Relaxed structures: Yb2OS2

Films of Yb2OS2 with (010) faces were cut to different thicknesses. Each has the bulk's composition, and bare surfaces. The in-plane lattice was held at the bulk's, and all atoms relaxed.

Yb2OS2 (P21/c), relaxed in r2SCAN (VASP):
{"group": "P2_1/c", "cell": {"a": 8.121, "b": 6.721, "c": 6.738, "beta": 99.63}, "sites": [["O", "4e", 0.1163, 0.0868, 0.6502], ["S", "4e", 0.1818, 0.6296, 0.5826], ["S", "4e", 0.4253, 0.2227, 0.4691], ["Yb", "4e", 0.0745, 0.1473, 0.326], ["Yb", "4e", 0.3603, 0.553, 0.2504]]}

Yb2OS2 (P21/c), relaxed in PBEsol (VASP):
{"group": "P2_1/c", "cell": {"a": 8.028, "b": 6.686, "c": 6.685, "beta": 99.92}, "sites": [["O", "4e", 0.1164, 0.0868, 0.6503], ["S", "4e", 0.183, 0.6293, 0.5801], ["S", "4e", 0.4244, 0.2212, 0.4696], ["Yb", "4e", 0.0745, 0.1468, 0.3245], ["Yb", "4e", 0.362, 0.5533, 0.2512]]}

The (010) surface of Yb2OS2 (P21/c), 6.7 Å film, relaxed in r2SCAN (VASP):
20
Lattice="6.738 0.015 0 -1.3768 8.0027 0 0 0 19.2996" pbc="T T F"
S 3.128 4.749 6.563
S -0.22 1.371 6.776
Yb 3.372 7.373 7.28
O 1.247 7.054 7.407
Yb 4.544 2.838 7.777
Yb 1.084 5.142 8.23
Yb 1.755 0.523 8.642
O 3.978 0.967 8.573
S 5.227 6.586 8.95
S 2.692 3.485 9.628
S 6.061 3.492 9.672
S 1.858 6.578 10.349
Yb 5.124 0.53 10.658
O 0.609 0.96 10.727
Yb 4.453 5.149 11.07
Yb 1.175 2.831 11.523
O 4.616 7.061 11.893
Yb 0.003 7.366 12.02
S 3.149 1.379 12.524
S -0.241 4.742 12.737

The (010) surface of Yb2OS2 (P21/c), 6.7 Å film, relaxed in PBEsol (VASP):
20
Lattice="6.6845 0.0003 0 -1.3831 7.9074 0 0 0 19.2996" pbc="T T F"
S 3.075 4.693 6.587
S -0.203 1.37 6.83
Yb 3.344 7.251 7.35
O 1.221 6.988 7.42
Yb 4.503 2.807 7.79
Yb 1.009 5.08 8.228
O 3.97 0.945 8.622
Yb 1.738 0.568 8.656
S 5.25 6.443 8.973
S 2.601 3.394 9.556
S 5.943 3.394 9.744
S 1.908 6.443 10.327
Yb 5.08 0.568 10.644
O 0.627 0.944 10.678
Yb 4.351 5.08 11.072
Yb 1.161 2.807 11.51
O 4.563 6.988 11.88
Yb 0.002 7.251 11.95
S 3.139 1.37 12.469
S -0.267 4.693 12.712

The (010) surface of Yb2OS2 (P21/c), 10.0 Å film, relaxed in r2SCAN (VASP):
30
Lattice="6.738 0.015 0 -1.3768 8.0027 0 0 0 22.6424" pbc="T T F"
S 3.187 4.791 6.517
S -0.134 1.485 6.846
Yb 3.42 7.407 7.154
O 1.327 7.075 7.4
Yb 4.581 2.902 7.79
Yb 1.1 5.169 8.204
O 4.096 0.968 8.553
Yb 1.901 0.549 8.726
S 5.191 6.607 8.894
S 2.586 3.387 9.506
S 6.008 3.512 9.801
Yb 5.393 0.596 10.404
S 1.755 6.584 10.384
O 0.817 0.929 10.696
Yb 4.177 5.161 10.991
Yb 1.184 2.856 11.652
O 4.544 7.089 11.946
Yb -0.032 7.422 12.239
S 3.606 1.434 12.259
S -0.646 4.506 12.841
S 2.775 4.63 13.137
S 0.17 1.41 13.748
Yb 3.46 7.469 13.916
O 1.265 7.05 14.09
Yb 4.261 2.849 14.438
Yb 0.78 5.116 14.852
O 4.034 0.942 15.242
Yb 1.941 0.611 15.488
S 5.495 6.532 15.796
S 2.174 3.226 16.126

The (010) surface of Yb2OS2 (P21/c), 10.0 Å film, relaxed in PBEsol (VASP):
30
Lattice="6.6845 0.0003 0 -1.3831 7.9074 0 0 0 22.6424" pbc="T T F"
S 3.129 4.722 6.539
S -0.106 1.495 6.914
Yb 3.381 7.311 7.178
O 1.293 6.992 7.406
Yb 4.548 2.885 7.816
Yb 1.061 5.093 8.219
O 4.067 0.954 8.569
Yb 1.881 0.553 8.744
S 5.149 6.493 8.901
S 2.56 3.334 9.51
S 5.959 3.452 9.834
Yb 5.347 0.588 10.406
S 1.738 6.496 10.382
O 0.816 0.912 10.701
Yb 4.123 5.079 10.984
Yb 1.179 2.829 11.659
O 4.485 6.996 11.942
Yb -0.045 7.32 12.237
S 3.563 1.412 12.261
S -0.658 4.456 12.809
S 2.741 4.573 13.133
S 0.152 1.415 13.742
Yb 3.42 7.355 13.899
O 1.234 6.954 14.073
Yb 4.24 2.815 14.423
Yb 0.754 5.023 14.827
O 4.008 0.916 15.236
Yb 1.92 0.597 15.464
S 5.407 6.413 15.728
S 2.172 3.186 16.103

The (010) surface of Yb2OS2 (P21/c), 13.4 Å film, relaxed in r2SCAN (VASP):
40
Lattice="6.738 0.015 0 -1.3768 8.0027 0 0 0 25.9853" pbc="T T F"
S 3.145 4.763 6.497
S -0.154 1.455 6.846
Yb 3.387 7.374 7.133
O 1.3 7.044 7.4
Yb 4.554 2.888 7.768
Yb 1.073 5.144 8.216
O 4.061 0.953 8.517
Yb 1.878 0.527 8.72
S 5.16 6.573 8.879
S 2.574 3.374 9.505
S 5.982 3.485 9.783
Yb 5.381 0.591 10.344
S 1.729 6.573 10.392
O 0.791 0.923 10.681
Yb 4.154 5.133 10.987
Yb 1.167 2.851 11.655
O 4.484 7.088 11.917
S 3.643 1.441 12.214
Yb -0.102 7.41 12.24
S -0.598 4.586 12.795
S 2.771 4.594 13.191
Yb 3.267 7.417 13.745
S 0.274 1.434 13.771
O 1.115 7.081 14.068
Yb 4.536 2.858 14.33
Yb 0.785 5.125 14.998
O 4.16 0.93 15.305
Yb 2.012 0.584 15.641
S 5.098 6.581 15.594
S 2.613 3.478 16.202
S 5.943 3.382 16.48
S 1.791 6.566 17.107
Yb 5.247 0.534 17.265
O 0.692 0.945 17.469
Yb 4.442 5.152 17.769
Yb 1.185 2.88 18.218
O 4.669 7.051 18.585
Yb 0.018 7.366 18.852
S 3.215 1.462 19.139
S -0.224 4.756 19.488

The (010) surface of Yb2OS2 (P21/c), 13.4 Å film, relaxed in PBEsol (VASP):
40
Lattice="6.6845 0.0003 0 -1.3831 7.9074 0 0 0 25.9853" pbc="T T F"
S 3.087 4.691 6.53
S -0.127 1.469 6.934
Yb 3.348 7.277 7.166
O 1.266 6.958 7.414
Yb 4.519 2.874 7.811
Yb 1.033 5.065 8.239
O 4.033 0.937 8.542
Yb 1.859 0.53 8.745
S 5.118 6.452 8.892
S 2.544 3.317 9.521
S 5.93 3.423 9.838
Yb 5.337 0.576 10.353
S 1.715 6.48 10.395
O 0.791 0.906 10.69
Yb 4.098 5.048 10.996
Yb 1.155 2.821 11.676
O 4.432 6.991 11.92
S 3.592 1.414 12.213
Yb -0.104 7.312 12.24
S -0.612 4.536 12.791
S 2.73 4.536 13.194
Yb 3.238 7.313 13.745
S 0.25 1.413 13.772
O 1.09 6.991 14.065
Yb 4.497 2.821 14.309
Yb 0.756 5.047 14.989
O 4.133 0.906 15.295
Yb 1.995 0.576 15.633
S 5.057 6.48 15.59
S 2.588 3.423 16.148
S 5.886 3.318 16.464
S 1.776 6.452 17.093
Yb 5.201 0.53 17.24
O 0.691 0.937 17.443
Yb 4.376 5.065 17.747
Yb 1.176 2.873 18.175
O 4.608 6.959 18.571
Yb 0.006 7.276 18.819
S 3.215 1.469 19.052
S -0.255 4.691 19.455
